Relaxed structures: TiMo3CN3

Biaxial strain was applied to TiMo3CN3 in the (11-20) plane. Positive strain is tensile. The atoms and the rest of the lattice relaxed, so that the only stress is the imposed one.

TiMo3CN3 (P3m1), -0.75% biaxial strain in the (11-20) plane, relaxed in r2SCAN (VASP):
{"group": "Cm", "cell": {"a": 4.951, "b": 2.895, "c": 22.296, "beta": 90.0}, "sites": [["C", "2a", 0.4982, 0.5, 0.4343], ["C", "2a", 0.4988, 0.5, 0.9378], ["Mo", "2a", 0.3329, 0, 0.8766], ["Mo", "2a", 0.3331, 0, 0.7497], ["Mo", "2a", 0.3332, 0, 0.4948], ["Mo", "2a", 0.3334, 0, 0.0015], ["Mo", "2a", 0.334, 0, 0.6231], ["Mo", "2a", 0.3341, 0, 0.1287], ["N", "2a", 0.1674, 0.5, 0.1902], ["N", "2a", 0.1677, 0.5, 0.564], ["N", "2a", 0.1679, 0.5, 0.6842], ["N", "2a", 0.1682, 0.5, 0.0686], ["N", "2a", 0.4985, 0.5, 0.3088], ["N", "2a", 0.4991, 0.5, 0.8145], ["Ti", "2a", 0.3332, 0, 0.252], ["Ti", "2a", 0.3335, 0, 0.3714]]}

TiMo3CN3 (P3m1), -0.75% biaxial strain in the (11-20) plane, relaxed in PBE (VASP):
{"group": "Cm", "cell": {"a": 4.961, "b": 2.9, "c": 22.359, "beta": 90.0}, "sites": [["C", "2a", 0.4982, 0.5, 0.4348], ["C", "2a", 0.4987, 0.5, 0.9377], ["Mo", "2a", 0.3329, 0, 0.8764], ["Mo", "2a", 0.3331, 0, 0.7497], ["Mo", "2a", 0.3333, 0, 0.4951], ["Mo", "2a", 0.3334, 0, 0.0013], ["Mo", "2a", 0.334, 0, 0.6233], ["Mo", "2a", 0.3341, 0, 0.1283], ["N", "2a", 0.1675, 0.5, 0.1894], ["N", "2a", 0.1677, 0.5, 0.5642], ["N", "2a", 0.1679, 0.5, 0.6846], ["N", "2a", 0.1681, 0.5, 0.0682], ["N", "2a", 0.4985, 0.5, 0.3093], ["N", "2a", 0.4991, 0.5, 0.8143], ["Ti", "2a", 0.3332, 0, 0.252], ["Ti", "2a", 0.3335, 0, 0.3715]]}

TiMo3CN3 (P3m1), -1.5% biaxial strain in the (11-20) plane, relaxed in r2SCAN (VASP):
{"group": "Cm", "cell": {"a": 4.914, "b": 2.911, "c": 22.127, "beta": 90.0}, "sites": [["C", "2a", 0.4963, 0.5, 0.4342], ["C", "2a", 0.4975, 0.5, 0.9378], ["Mo", "2a", 0.3325, 0, 0.8765], ["Mo", "2a", 0.3329, 0, 0.7495], ["Mo", "2a", 0.3331, 0, 0.4948], ["Mo", "2a", 0.3335, 0, 0.0016], ["Mo", "2a", 0.3349, 0, 0.1288], ["Mo", "2a", 0.3349, 0, 0.623], ["N", "2a", 0.1681, 0.5, 0.1905], ["N", "2a", 0.1691, 0.5, 0.5637], ["N", "2a", 0.1695, 0.5, 0.6842], ["N", "2a", 0.1699, 0.5, 0.0686], ["N", "2a", 0.4967, 0.5, 0.3089], ["N", "2a", 0.4981, 0.5, 0.8143], ["Ti", "2a", 0.3329, 0, 0.2521], ["Ti", "2a", 0.3336, 0, 0.3714]]}

TiMo3CN3 (P3m1), -1.5% biaxial strain in the (11-20) plane, relaxed in PBE (VASP):
{"group": "Cm", "cell": {"a": 4.923, "b": 2.916, "c": 22.19, "beta": 90.0}, "sites": [["C", "2a", 0.4963, 0.5, 0.4346], ["C", "2a", 0.4974, 0.5, 0.9378], ["Mo", "2a", 0.3325, 0, 0.8763], ["Mo", "2a", 0.3328, 0, 0.7495], ["Mo", "2a", 0.3332, 0, 0.4951], ["Mo", "2a", 0.3335, 0, 0.0014], ["Mo", "2a", 0.3348, 0, 0.6232], ["Mo", "2a", 0.3349, 0, 0.1285], ["N", "2a", 0.1684, 0.5, 0.1897], ["N", "2a", 0.1691, 0.5, 0.5639], ["N", "2a", 0.1695, 0.5, 0.6846], ["N", "2a", 0.1696, 0.5, 0.0682], ["N", "2a", 0.4968, 0.5, 0.3093], ["N", "2a", 0.498, 0.5, 0.8142], ["Ti", "2a", 0.333, 0, 0.2521], ["Ti", "2a", 0.3335, 0, 0.3714]]}

TiMo3CN3 (P3m1), -2.25% biaxial strain in the (11-20) plane, relaxed in r2SCAN (VASP):
{"group": "Cm", "cell": {"a": 4.876, "b": 2.928, "c": 21.959, "beta": 90.0}, "sites": [["C", "2a", 0.4944, 0.5, 0.4341], ["C", "2a", 0.4961, 0.5, 0.9378], ["Mo", "2a", 0.3322, 0, 0.8764], ["Mo", "2a", 0.3325, 0, 0.7493], ["Mo", "2a", 0.3329, 0, 0.4949], ["Mo", "2a", 0.3336, 0, 0.0017], ["Mo", "2a", 0.3355, 0, 0.1289], ["Mo", "2a", 0.3359, 0, 0.623], ["N", "2a", 0.1686, 0.5, 0.1909], ["N", "2a", 0.171, 0.5, 0.5635], ["N", "2a", 0.1716, 0.5, 0.6843], ["N", "2a", 0.1718, 0.5, 0.0685], ["N", "2a", 0.4945, 0.5, 0.309], ["N", "2a", 0.4969, 0.5, 0.8141], ["Ti", "2a", 0.3325, 0, 0.2522], ["Ti", "2a", 0.3335, 0, 0.3714]]}

TiMo3CN3 (P3m1), -2.25% biaxial strain in the (11-20) plane, relaxed in PBE (VASP):
{"group": "Cm", "cell": {"a": 4.886, "b": 2.933, "c": 22.021, "beta": 90.0}, "sites": [["C", "2a", 0.4942, 0.5, 0.4345], ["C", "2a", 0.4959, 0.5, 0.9378], ["Mo", "2a", 0.3322, 0, 0.8762], ["Mo", "2a", 0.3325, 0, 0.7493], ["Mo", "2a", 0.3331, 0, 0.4952], ["Mo", "2a", 0.3335, 0, 0.0015], ["Mo", "2a", 0.3355, 0, 0.1286], ["Mo", "2a", 0.3356, 0, 0.6232], ["N", "2a", 0.1691, 0.5, 0.1901], ["N", "2a", 0.171, 0.5, 0.5637], ["N", "2a", 0.1713, 0.5, 0.6847], ["N", "2a", 0.1714, 0.5, 0.0682], ["N", "2a", 0.4948, 0.5, 0.3094], ["N", "2a", 0.4968, 0.5, 0.814], ["Ti", "2a", 0.3328, 0, 0.2521], ["Ti", "2a", 0.3336, 0, 0.3714]]}

TiMo3CN3 (P3m1), -2.25% biaxial strain in the (11-20) plane, other dimensions held, relaxed in r2SCAN (VASP):
{"group": "Cm", "cell": {"a": 4.876, "b": 2.88, "c": 21.959, "beta": 90.0}, "sites": [["C", "2a", 0.4966, 0.5, 0.4338], ["C", "2a", 0.4977, 0.5, 0.9379], ["Mo", "2a", 0.3327, 0, 0.8765], ["Mo", "2a", 0.3329, 0, 0.7494], ["Mo", "2a", 0.333, 0, 0.4947], ["Mo", "2a", 0.3334, 0, 0.0019], ["Mo", "2a", 0.3346, 0, 0.6229], ["Mo", "2a", 0.3347, 0, 0.1291], ["N", "2a", 0.1682, 0.5, 0.1909], ["N", "2a", 0.169, 0.5, 0.5633], ["N", "2a", 0.1694, 0.5, 0.6841], ["N", "2a", 0.1697, 0.5, 0.0686], ["N", "2a", 0.4969, 0.5, 0.3092], ["N", "2a", 0.4981, 0.5, 0.8143], ["Ti", "2a", 0.3329, 0, 0.2523], ["Ti", "2a", 0.3335, 0, 0.3713]]}

TiMo3CN3 (P3m1), -2.25% biaxial strain in the (11-20) plane, other dimensions held, relaxed in PBE (VASP):
{"group": "Cm", "cell": {"a": 4.886, "b": 2.886, "c": 22.021, "beta": 90.0}, "sites": [["C", "2a", 0.4965, 0.5, 0.4342], ["C", "2a", 0.4975, 0.5, 0.9379], ["Mo", "2a", 0.3327, 0, 0.8763], ["Mo", "2a", 0.3329, 0, 0.7495], ["Mo", "2a", 0.3331, 0, 0.4951], ["Mo", "2a", 0.3334, 0, 0.0017], ["Mo", "2a", 0.3346, 0, 0.6231], ["Mo", "2a", 0.3347, 0, 0.1288], ["N", "2a", 0.1684, 0.5, 0.1902], ["N", "2a", 0.1691, 0.5, 0.5634], ["N", "2a", 0.1694, 0.5, 0.6846], ["N", "2a", 0.1695, 0.5, 0.0682], ["N", "2a", 0.4969, 0.5, 0.3096], ["N", "2a", 0.4981, 0.5, 0.8141], ["Ti", "2a", 0.333, 0, 0.2522], ["Ti", "2a", 0.3335, 0, 0.3713]]}
